Relaxed structures: CO2

In CO2, every O atom was replaced by S, Se or Te. Each began in the structure of CO2, and the atoms and the lattice relaxed within its symmetry.

CO2 (P42/mnm), relaxed in vdW-DF (SIESTA):
{"group": "P4_2/mnm", "cell": {"a": 4.358, "c": 4.654}, "sites": [["C", "2a", 0, 0, 0], ["O", "4f", 0.1938, 0.1938, 0]]}

CSe2 (P42/mnm), relaxed in r2SCAN+rVV10 (our DFT code):
{"group": "P4_2/mnm", "cell": {"a": 5.81, "c": 5.406}, "sites": [["C", "2a", 0, 0, 0], ["Se", "4f", 0.2058, 0.2058, 0]]}

CSe2 (P42/mnm), relaxed in rVV10 (our DFT code):
{"group": "P4_2/mnm", "cell": {"a": 5.801, "c": 5.308}, "sites": [["C", "2a", 0, 0, 0], ["Se", "4f", 0.2088, 0.2088, 0]]}

CSe2 (P42/mnm), relaxed in vdW-DF (SIESTA):
{"group": "P4_2/mnm", "cell": {"a": 6.074, "c": 5.814}, "sites": [["C", "2a", 0, 0, 0], ["Se", "4f", 0.2028, 0.2028, 0]]}
